Relaxed structures: CaGa

Films of CaGa with (100) faces were cut to different thicknesses. Each has the bulk's composition, and bare surfaces. The in-plane lattice was held at the bulk's, and all atoms relaxed.

CaGa (Cmcm), relaxed in PBEsol (GPAW):
{"group": "Cmcm", "cell": {"a": 3.948, "b": 11.496, "c": 4.405}, "sites": [["Ca", "4c", 0, 0.3524, 0.25], ["Ga", "4c", 0, 0.0681, 0.25]]}

The (100) surface of CaGa (Cmcm), 3.9 Å film, relaxed in PBEsol (GPAW):
8
Lattice="4.4046 0 0 0 11.4956 0 0 0 14.9732" pbc="T T F"
Ca 1.101 2.229 6.248
Ca 3.303 9.266 6.248
Ga 3.303 0.637 7.45
Ga 1.101 10.859 7.45
Ga 1.101 5.111 7.524
Ga 3.303 6.384 7.524
Ca 3.303 3.518 8.725
Ca 1.101 7.977 8.725

The (100) surface of CaGa (Cmcm), 5.9 Å film, relaxed in PBEsol (GPAW):
12
Lattice="4.4046 0 0 0 11.4956 0 0 0 16.9465" pbc="T T F"
Ca 1.101 1.695 6.503
Ca 3.303 9.801 6.503
Ga 1.101 5.066 6.963
Ga 3.303 6.43 6.963
Ga 3.303 0.79 8.473
Ca 3.303 3.77 8.473
Ca 1.101 7.725 8.473
Ga 1.101 10.706 8.473
Ga 1.101 5.066 9.984
Ga 3.303 6.43 9.984
Ca 1.101 1.695 10.444
Ca 3.303 9.801 10.444

The (100) surface of CaGa (Cmcm), 7.9 Å film, relaxed in PBEsol (GPAW):
16
Lattice="4.4046 0 0 0 11.4956 0 0 0 18.9197" pbc="T T F"
Ca 1.101 1.846 6.433
Ca 3.303 9.65 6.433
Ga 1.101 5.071 6.685
Ga 3.303 6.424 6.685
Ga 3.303 0.783 8.254
Ga 1.101 10.713 8.254
Ca 3.303 4.058 8.575
Ca 1.101 7.438 8.575
Ca 1.101 1.69 10.345
Ca 3.303 9.806 10.345
Ga 1.101 4.965 10.666
Ga 3.303 6.53 10.666
Ga 3.303 0.676 12.235
Ga 1.101 10.819 12.235
Ca 3.303 3.902 12.487
Ca 1.101 7.594 12.487
